Relaxed structures: Zr4CN3

In Zr4CN3, every Zr atom was replaced by Ti or Hf. Each began in the structure of Zr4CN3, and the atoms and the lattice relaxed within its symmetry.

Zr4CN3 (Pmmm), relaxed in optB88-vdW (VASP):
{"group": "Pmmm", "cell": {"a": 3.272, "b": 4.618, "c": 6.553}, "sites": [["C", "1f", 0.5, 0.5, 0], ["N", "1h", 0.5, 0.5, 0.5], ["N", "2q", 0, 0, 0.2535], ["Zr", "1b", 0.5, 0, 0], ["Zr", "1d", 0.5, 0, 0.5], ["Zr", "2r", 0, 0.5, 0.2469]]}

Zr4CN3 (Pmmm), relaxed in r2SCAN+SOC (our DFT code):
{"group": "Pmmm", "cell": {"a": 3.267, "b": 4.608, "c": 6.544}, "sites": [["C", "1f", 0.5, 0.5, 0], ["N", "1h", 0.5, 0.5, 0.5], ["N", "2q", 0, 0, 0.2544], ["Zr", "1b", 0.5, 0, 0], ["Zr", "1d", 0.5, 0, 0.5], ["Zr", "2r", 0, 0.5, 0.2462]]}

Zr4CN3 (Pmmm), relaxed in r2SCAN-L (VASP):
{"group": "Pmmm", "cell": {"a": 3.269, "b": 4.613, "c": 6.548}, "sites": [["C", "1f", 0.5, 0.5, 0], ["N", "1h", 0.5, 0.5, 0.5], ["N", "2q", 0, 0, 0.254], ["Zr", "1b", 0.5, 0, 0], ["Zr", "1d", 0.5, 0, 0.5], ["Zr", "2r", 0, 0.5, 0.2464]]}

Zr4CN3 (Pmmm), relaxed in HISS (our DFT code):
{"group": "Pmmm", "cell": {"a": 3.249, "b": 4.583, "c": 6.486}, "sites": [["C", "1f", 0.5, 0.5, 0], ["N", "1h", 0.5, 0.5, 0.5], ["N", "2q", 0, 0, 0.2551], ["Zr", "1b", 0.5, 0, 0], ["Zr", "1d", 0.5, 0, 0.5], ["Zr", "2r", 0, 0.5, 0.2455]]}

Zr4CN3 (Pmmm), relaxed in HSE06 (our DFT code):
{"group": "Pmmm", "cell": {"a": 3.255, "b": 4.589, "c": 6.495}, "sites": [["C", "1f", 0.5, 0.5, 0], ["N", "1h", 0.5, 0.5, 0.5], ["N", "2q", 0, 0, 0.2544], ["Zr", "1b", 0.5, 0, 0], ["Zr", "1d", 0.5, 0, 0.5], ["Zr", "2r", 0, 0.5, 0.2462]]}

Zr4CN3 (Pmmm), relaxed in AM05 (SIESTA):
{"group": "Pmmm", "cell": {"a": 3.245, "b": 4.58, "c": 6.498}, "sites": [["C", "1f", 0.5, 0.5, 0], ["N", "1h", 0.5, 0.5, 0.5], ["N", "2q", 0, 0, 0.2533], ["Zr", "1b", 0.5, 0, 0], ["Zr", "1d", 0.5, 0, 0.5], ["Zr", "2r", 0, 0.5, 0.247]]}

Ti4CN3 (Pmmm), relaxed in optB88-vdW (VASP):
{"group": "Pmmm", "cell": {"a": 3.014, "b": 4.266, "c": 6.039}, "sites": [["C", "1f", 0.5, 0.5, 0], ["N", "1h", 0.5, 0.5, 0.5], ["N", "2q", 0, 0, 0.2523], ["Ti", "1b", 0.5, 0, 0], ["Ti", "1d", 0.5, 0, 0.5], ["Ti", "2r", 0, 0.5, 0.2473]]}

Ti4CN3 (Pmmm), relaxed in r2SCAN+SOC (our DFT code):
{"group": "Pmmm", "cell": {"a": 3.006, "b": 4.253, "c": 6.024}, "sites": [["C", "1f", 0.5, 0.5, 0], ["N", "1h", 0.5, 0.5, 0.5], ["N", "2q", 0, 0, 0.2528], ["Ti", "1b", 0.5, 0, 0], ["Ti", "1d", 0.5, 0, 0.5], ["Ti", "2r", 0, 0.5, 0.2467]]}

Ti4CN3 (Pmmm), relaxed in HISS (our DFT code):
{"group": "Pmmm", "cell": {"a": 2.982, "b": 4.213, "c": 5.965}, "sites": [["C", "1f", 0.5, 0.5, 0], ["N", "1h", 0.5, 0.5, 0.5], ["N", "2q", 0, 0, 0.2536], ["Ti", "1b", 0.5, 0, 0], ["Ti", "1d", 0.5, 0, 0.5], ["Ti", "2r", 0, 0.5, 0.2449]]}

Ti4CN3 (Pmmm), relaxed in HSE06 (our DFT code):
{"group": "Pmmm", "cell": {"a": 2.992, "b": 4.228, "c": 5.984}, "sites": [["C", "1f", 0.5, 0.5, 0], ["N", "1h", 0.5, 0.5, 0.5], ["N", "2q", 0, 0, 0.2532], ["Ti", "1b", 0.5, 0, 0], ["Ti", "1d", 0.5, 0, 0.5], ["Ti", "2r", 0, 0.5, 0.2459]]}

Hf4CN3 (Pmmm), relaxed in r2SCAN (our DFT code) (doubtful: two programs disagree under PBEsol):
{"group": "Pmmm", "cell": {"a": 3.225, "b": 4.542, "c": 6.455}, "sites": [["C", "1f", 0.5, 0.5, 0], ["Hf", "1b", 0.5, 0, 0], ["Hf", "1d", 0.5, 0, 0.5], ["Hf", "2r", 0, 0.5, 0.2445], ["N", "1h", 0.5, 0.5, 0.5], ["N", "2q", 0, 0, 0.2549]]}

Hf4CN3 (Pmmm), relaxed in optB88-vdW (VASP):
{"group": "Pmmm", "cell": {"a": 3.229, "b": 4.551, "c": 6.463}, "sites": [["C", "1f", 0.5, 0.5, 0], ["Hf", "1b", 0.5, 0, 0], ["Hf", "1d", 0.5, 0, 0.5], ["Hf", "2r", 0, 0.5, 0.2455], ["N", "1h", 0.5, 0.5, 0.5], ["N", "2q", 0, 0, 0.254]]}

Hf4CN3 (Pmmm), relaxed in r2SCAN+SOC (our DFT code):
{"group": "Pmmm", "cell": {"a": 3.223, "b": 4.539, "c": 6.453}, "sites": [["C", "1f", 0.5, 0.5, 0], ["Hf", "1b", 0.5, 0, 0], ["Hf", "1d", 0.5, 0, 0.5], ["Hf", "2r", 0, 0.5, 0.2444], ["N", "1h", 0.5, 0.5, 0.5], ["N", "2q", 0, 0, 0.255]]}

Hf4CN3 (Pmmm), relaxed in r2SCAN-L (VASP):
{"group": "Pmmm", "cell": {"a": 3.222, "b": 4.539, "c": 6.448}, "sites": [["C", "1f", 0.5, 0.5, 0], ["Hf", "1b", 0.5, 0, 0], ["Hf", "1d", 0.5, 0, 0.5], ["Hf", "2r", 0, 0.5, 0.245], ["N", "1h", 0.5, 0.5, 0.5], ["N", "2q", 0, 0, 0.2546]]}

Hf4CN3 (Pmmm), relaxed in HISS (our DFT code):
{"group": "Pmmm", "cell": {"a": 3.217, "b": 4.536, "c": 6.422}, "sites": [["C", "1f", 0.5, 0.5, 0], ["Hf", "1b", 0.5, 0, 0], ["Hf", "1d", 0.5, 0, 0.5], ["Hf", "2r", 0, 0.5, 0.2438], ["N", "1h", 0.5, 0.5, 0.5], ["N", "2q", 0, 0, 0.2558]]}

Hf4CN3 (Pmmm), relaxed in HSE06 (our DFT code):
{"group": "Pmmm", "cell": {"a": 3.225, "b": 4.547, "c": 6.435}, "sites": [["C", "1f", 0.5, 0.5, 0], ["Hf", "1b", 0.5, 0, 0], ["Hf", "1d", 0.5, 0, 0.5], ["Hf", "2r", 0, 0.5, 0.2445], ["N", "1h", 0.5, 0.5, 0.5], ["N", "2q", 0, 0, 0.2551]]}

Hf4CN3 (Pmmm), relaxed in AM05 (SIESTA):
{"group": "Pmmm", "cell": {"a": 3.206, "b": 4.522, "c": 6.418}, "sites": [["C", "1f", 0.5, 0.5, 0], ["Hf", "1b", 0.5, 0, 0], ["Hf", "1d", 0.5, 0, 0.5], ["Hf", "2r", 0, 0.5, 0.2459], ["N", "1h", 0.5, 0.5, 0.5], ["N", "2q", 0, 0, 0.2537]]}

Ti4CN3 (Pmmm), held on the lattice of Zr4CN3, relaxed in r2SCAN (our DFT code):
{"group": "Pmmm", "cell": {"a": 3.267, "b": 4.608, "c": 6.544}, "sites": [["C", "1f", 0.5, 0.5, 0], ["N", "1h", 0.5, 0.5, 0.5], ["N", "2q", 0, 0, 0.2544], ["Ti", "1b", 0.5, 0, 0], ["Ti", "1d", 0.5, 0, 0.5], ["Ti", "2r", 0, 0.5, 0.2403]]}

Ti4CN3 (Pmmm), held on the lattice of Zr4CN3, relaxed in PBEsol (our DFT code):
{"group": "Pmmm", "cell": {"a": 3.241, "b": 4.575, "c": 6.49}, "sites": [["C", "1f", 0.5, 0.5, 0], ["N", "1h", 0.5, 0.5, 0.5], ["N", "2q", 0, 0, 0.2537], ["Ti", "1b", 0.5, 0, 0], ["Ti", "1d", 0.5, 0, 0.5], ["Ti", "2r", 0, 0.5, 0.2422]]}

Ti4CN3 (Pmmm), held on the lattice of Zr4CN3, relaxed in optB88-vdW (VASP):
{"group": "Pmmm", "cell": {"a": 3.272, "b": 4.618, "c": 6.553}, "sites": [["C", "1f", 0.5, 0.5, 0], ["N", "1h", 0.5, 0.5, 0.5], ["N", "2q", 0, 0, 0.2537], ["Ti", "1b", 0.5, 0, 0], ["Ti", "1d", 0.5, 0, 0.5], ["Ti", "2r", 0, 0.5, 0.2417]]}

Ti4CN3 (Pmmm), held on the lattice of Zr4CN3, relaxed in r2SCAN+SOC (our DFT code):
{"group": "Pmmm", "cell": {"a": 3.267, "b": 4.608, "c": 6.544}, "sites": [["C", "1f", 0.5, 0.5, 0], ["N", "1h", 0.5, 0.5, 0.5], ["N", "2q", 0, 0, 0.2545], ["Ti", "1b", 0.5, 0, 0], ["Ti", "1d", 0.5, 0, 0.5], ["Ti", "2r", 0, 0.5, 0.2403]]}

Ti4CN3 (Pmmm), held on the lattice of Zr4CN3, relaxed in HISS (our DFT code):
{"group": "Pmmm", "cell": {"a": 3.249, "b": 4.582, "c": 6.487}, "sites": [["C", "1f", 0.5, 0.5, 0], ["N", "1h", 0.5, 0.5, 0.5], ["N", "2q", 0, 0, 0.2565], ["Ti", "1b", 0.5, 0, 0], ["Ti", "1d", 0.5, 0, 0.5], ["Ti", "2r", 0, 0.5, 0.2345]]}

Ti4CN3 (Pmmm), held on the lattice of Zr4CN3, relaxed in HSE06 (our DFT code):
{"group": "Pmmm", "cell": {"a": 3.255, "b": 4.589, "c": 6.495}, "sites": [["C", "1f", 0.5, 0.5, 0], ["N", "1h", 0.5, 0.5, 0.5], ["N", "2q", 0, 0, 0.2562], ["Ti", "1b", 0.5, 0, 0], ["Ti", "1d", 0.5, 0, 0.5], ["Ti", "2r", 0, 0.5, 0.2376]]}
